Relaxed structures: TaIrO4

Films of TaIrO4 with (100) faces were cut to different thicknesses. Each has the bulk's composition, and bare surfaces. Indices refer to the conventional cell of the ordered crystal (C2/m). The in-plane lattice was held at the bulk's, and all atoms relaxed.

TaIrO4 (C2/m), relaxed in PBEsol:
{"group": "C2/m", "cell": {"a": 12.463, "b": 3.976, "c": 6.657, "beta": 107.84}, "sites": [["Ir", "4i", 0.2044, 0, 0.8134], ["O", "4i", 0.0534, 0, 0.8633], ["O", "4i", 0.1311, 0.5, 0.1938], ["O", "4i", 0.1469, 0, 0.5048], ["O", "4i", 0.2393, 0.5, 0.8609], ["Ta", "4i", 0.1051, 0, 0.2216]]}

TaIrO4 (C2/m), relaxed in r2SCAN+D3(BJ)-ATM:
{"group": "C2/m", "cell": {"a": 12.473, "b": 3.982, "c": 6.687, "beta": 108.06}, "sites": [["Ir", "4i", 0.2044, 0, 0.814], ["O", "4i", 0.053, 0, 0.8647], ["O", "4i", 0.1308, 0.5, 0.1944], ["O", "4i", 0.1464, 0, 0.5038], ["O", "4i", 0.2394, 0.5, 0.8593], ["Ta", "4i", 0.1052, 0, 0.2226]]}

The (100) surface of TaIrO4 (C2/m), 5.9 Å film, relaxed in HSE06:
12
Lattice="3.9784 0 0 0 6.6754 0 0 0 17.6645" pbc="T T F"
O 0 6.584 6.669
O 0 3.035 6.882
Ta 0 1.4 7.698
Ir 0 4.881 7.955
O 1.989 1.456 8.295
O 1.989 4.897 8.397
O 0 6.539 9.268
O 0 3.304 9.37
Ir 1.989 6.554 9.71
Ta 1.989 3.36 9.967
O 1.989 1.725 10.782
O 1.989 4.852 10.995

The (100) surface of TaIrO4 (C2/m), 5.9 Å film, relaxed in PBEsol:
12
Lattice="3.9761 0 0 0 6.6572 0 0 0 17.6645" pbc="T T F"
O 0 6.548 6.665
O 0 3.048 6.897
Ta 0 1.394 7.712
Ir 0 4.868 7.948
O 1.988 1.475 8.295
O 1.988 4.874 8.392
O 0 6.53 9.273
O 0 3.272 9.369
Ir 1.988 6.536 9.716
Ta 1.988 3.353 9.953
O 1.988 1.699 10.768
O 1.988 4.857 11

The (100) surface of TaIrO4 (C2/m), 5.9 Å film, relaxed in r2SCAN:
12
Lattice="3.9861 0 0 0 6.6961 0 0 0 17.6645" pbc="T T F"
O 0 6.615 6.671
O 0 3.052 6.863
Ta 0 1.421 7.701
Ir 0 4.9 7.942
O 1.993 1.488 8.299
O 1.993 4.903 8.393
O 0 6.568 9.271
O 0 3.287 9.365
Ir 1.993 6.571 9.722
Ta 1.993 3.354 9.963
O 1.993 1.723 10.801
O 1.993 4.857 10.993

The (100) surface of TaIrO4 (C2/m), 5.9 Å film, relaxed in r2SCAN+D3(BJ)-ATM:
12
Lattice="3.9823 0 0 0 6.6877 0 0 0 17.6645" pbc="T T F"
O 0 6.604 6.67
O 0 3.05 6.863
Ta 0 1.419 7.702
Ir 0 4.894 7.942
O 1.991 1.488 8.299
O 1.991 4.896 8.392
O 0 6.56 9.272
O 0 3.281 9.365
Ir 1.991 6.563 9.722
Ta 1.991 3.349 9.962
O 1.991 1.719 10.801
O 1.991 4.852 10.994

The (100) surface of TaIrO4 (C2/m), 11.9 Å film, relaxed in HSE06:
24
Lattice="3.9784 0 0 0 6.6754 0 0 0 23.5968" pbc="T T F"
O 0 6.495 6.451
O 0 3.145 7.165
Ta 0 1.318 7.498
O 1.989 1.278 7.863
Ir 0 5.006 8.102
O 1.989 5.042 8.614
O 0 0.153 9.195
Ir 1.989 0.215 9.58
O 0 3.996 9.932
O 1.989 2.035 10.294
Ta 1.989 3.811 10.429
O 1.989 5.79 11.256
O 1.989 3.731 12.34
Ta 1.989 5.71 13.168
O 1.989 0.81 13.302
O 0 5.524 13.665
Ir 1.989 2.63 14.017
O 0 2.692 14.401
O 1.989 4.478 14.983
Ir 0 4.514 15.495
O 1.989 1.567 15.734
Ta 0 1.527 16.099
O 0 6.375 16.432
O 0 3.026 17.146

The (100) surface of TaIrO4 (C2/m), 11.9 Å film, relaxed in PBEsol:
24
Lattice="3.9761 0 0 0 6.6572 0 0 0 23.5968" pbc="T T F"
O 0 6.503 6.442
O 0 3.178 7.144
Ta 0 1.346 7.524
O 1.988 1.317 7.898
Ir 0 5.035 8.069
O 1.988 5.055 8.588
O 0 0.16 9.213
Ir 1.988 0.219 9.607
O 0 3.983 9.894
O 1.988 2.019 10.324
Ta 1.988 3.814 10.407
O 1.988 5.773 11.264
O 1.988 3.722 12.333
Ta 1.988 5.68 13.19
O 1.988 0.819 13.273
O 0 5.512 13.703
Ir 1.988 2.619 13.99
O 0 2.678 14.383
O 1.988 4.439 15.009
Ir 0 4.46 15.528
O 1.988 1.52 15.699
Ta 0 1.491 16.073
O 0 6.317 16.453
O 0 2.992 17.155

The (100) surface of TaIrO4 (C2/m), 11.9 Å film, relaxed in r2SCAN:
24
Lattice="3.9861 0 0 0 6.6961 0 0 0 23.5968" pbc="T T F"
O 0 6.567 6.442
O 0 3.185 7.127
Ta 0 1.362 7.51
O 1.993 1.33 7.889
Ir 0 5.047 8.078
O 1.993 5.074 8.603
O 0 0.17 9.202
Ir 1.993 0.225 9.598
O 0 4 9.912
O 1.993 2.037 10.328
Ta 1.993 3.824 10.42
O 1.993 5.799 11.257
O 1.993 3.75 12.339
Ta 1.993 5.726 13.177
O 1.993 0.817 13.269
O 0 5.55 13.685
Ir 1.993 2.629 13.998
O 0 2.683 14.395
O 1.993 4.476 14.994
Ir 0 4.503 15.519
O 1.993 1.524 15.708
Ta 0 1.491 16.086
O 0 6.364 16.47
O 0 2.983 17.155

The (100) surface of TaIrO4 (C2/m), 11.9 Å film, relaxed in r2SCAN+D3(BJ)-ATM:
24
Lattice="3.9823 0 0 0 6.6877 0 0 0 23.5968" pbc="T T F"
O 0 6.568 6.45
O 0 3.191 7.129
Ta 0 1.37 7.522
O 1.991 1.342 7.902
Ir 0 5.046 8.082
O 1.991 5.07 8.605
O 0 0.174 9.211
Ir 1.991 0.227 9.606
O 0 3.99 9.91
O 1.991 2.031 10.343
Ta 1.991 3.82 10.419
O 1.991 5.789 11.257
O 1.991 3.749 12.34
Ta 1.991 5.718 13.177
O 1.991 0.819 13.254
O 0 5.548 13.687
Ir 1.991 2.623 13.991
O 0 2.676 14.385
O 1.991 4.468 14.991
Ir 0 4.492 15.515
O 1.991 1.508 15.695
Ta 0 1.48 16.075
O 0 6.347 16.468
O 0 2.97 17.147

The (100) surface of TaIrO4 (C2/m), 17.8 Å film, relaxed in HSE06:
36
Lattice="3.9784 0 0 0 6.6754 0 0 0 29.5291" pbc="T T F"
O 0 6.487 6.449
O 0 3.161 7.177
Ta 0 1.327 7.478
O 1.989 1.297 7.822
Ir 0 5.014 8.12
O 1.989 5.061 8.636
O 0 0.181 9.179
Ir 1.989 0.253 9.547
O 0 4.043 9.985
O 1.989 2.071 10.274
Ta 1.989 3.835 10.488
O 1.989 5.879 11.239
O 1.989 3.753 12.392
Ta 1.989 5.852 13.115
O 0 5.582 13.435
O 1.989 0.914 13.514
Ir 1.989 2.77 14.179
O 0 2.903 14.599
O 1.989 4.702 14.93
Ir 0 4.836 15.35
O 0 0.016 16.015
O 1.989 2.023 16.094
Ta 0 1.753 16.414
O 0 3.852 17.137
O 0 1.726 18.29
Ta 0 3.77 19.041
O 0 5.534 19.255
O 1.989 3.562 19.544
Ir 0 0.677 19.982
O 1.989 0.749 20.35
O 0 2.544 20.893
Ir 1.989 2.591 21.409
O 0 6.308 21.707
Ta 1.989 6.278 22.052
O 1.989 4.444 22.352
O 1.989 1.118 23.08

The (100) surface of TaIrO4 (C2/m), 17.8 Å film, relaxed in PBEsol:
36
Lattice="3.9761 0 0 0 6.6572 0 0 0 29.5291" pbc="T T F"
O 0 6.471 6.431
O 0 3.175 7.145
Ta 0 1.336 7.492
O 1.988 1.322 7.84
Ir 0 5.021 8.081
O 1.988 5.057 8.607
O 0 0.169 9.184
Ir 1.988 0.246 9.558
O 0 4.022 9.952
O 1.988 2.042 10.286
Ta 1.988 3.825 10.471
O 1.988 5.859 11.236
O 1.988 3.732 12.386
Ta 1.988 5.822 13.121
O 0 5.559 13.437
O 1.988 0.919 13.512
Ir 1.988 2.756 14.164
O 0 2.907 14.59
O 1.988 4.677 14.939
Ir 0 4.828 15.365
O 0 0.008 16.017
O 1.988 2.026 16.092
Ta 0 1.762 16.409
O 0 3.853 17.143
O 0 1.725 18.293
Ta 0 3.759 19.059
O 0 5.542 19.243
O 1.988 3.562 19.578
Ir 0 0.681 19.971
O 1.988 0.758 20.345
O 0 2.527 20.923
Ir 1.988 2.563 21.448
O 0 6.263 21.69
Ta 1.988 6.249 22.037
O 1.988 4.41 22.384
O 1.988 1.113 23.098

The (100) surface of TaIrO4 (C2/m), 17.8 Å film, relaxed in r2SCAN:
36
Lattice="3.9861 0 0 0 6.6961 0 0 0 29.5291" pbc="T T F"
O 0 6.551 6.427
O 0 3.195 7.125
Ta 0 1.364 7.477
O 1.993 1.343 7.833
Ir 0 5.046 8.087
O 1.993 5.087 8.616
O 0 0.192 9.172
Ir 1.993 0.259 9.551
O 0 4.048 9.963
O 1.993 2.069 10.29
Ta 1.993 3.845 10.476
O 1.993 5.89 11.232
O 1.993 3.766 12.385
Ta 1.993 5.869 13.113
O 0 5.599 13.427
O 1.993 0.92 13.509
Ir 1.993 2.774 14.169
O 0 2.914 14.6
O 1.993 4.715 14.929
Ir 0 4.855 15.36
O 0 0.013 16.02
O 1.993 2.03 16.102
Ta 0 1.76 16.416
O 0 3.863 17.144
O 0 1.738 18.297
Ta 0 3.784 19.053
O 0 5.56 19.239
O 1.993 3.58 19.566
Ir 0 0.673 19.978
O 1.993 0.741 20.357
O 0 2.542 20.913
Ir 1.993 2.583 21.442
O 0 6.286 21.696
Ta 1.993 6.265 22.052
O 1.993 4.434 22.404
O 1.993 1.077 23.102

The (100) surface of TaIrO4 (C2/m), 17.8 Å film, relaxed in r2SCAN+D3(BJ)-ATM:
36
Lattice="3.9823 0 0 0 6.6877 0 0 0 29.5291" pbc="T T F"
O 0 6.547 6.437
O 0 3.196 7.131
Ta 0 1.367 7.49
O 1.991 1.35 7.848
Ir 0 5.041 8.095
O 1.991 5.08 8.623
O 0 0.193 9.184
Ir 1.991 0.259 9.561
O 0 4.039 9.968
O 1.991 2.062 10.307
Ta 1.991 3.84 10.481
O 1.991 5.88 11.237
O 1.991 3.762 12.391
Ta 1.991 5.86 13.117
O 0 5.593 13.427
O 1.991 0.921 13.509
Ir 1.991 2.77 14.169
O 0 2.91 14.597
O 1.991 4.709 14.932
Ir 0 4.849 15.36
O 0 0.011 16.02
O 1.991 2.026 16.102
Ta 0 1.759 16.412
O 0 3.857 17.138
O 0 1.739 18.292
Ta 0 3.779 19.048
O 0 5.557 19.223
O 1.991 3.58 19.561
Ir 0 0.673 19.968
O 1.991 0.739 20.345
O 0 2.539 20.906
Ir 1.991 2.578 21.434
O 0 6.27 21.681
Ta 1.991 6.252 22.039
O 1.991 4.423 22.398
O 1.991 1.072 23.092
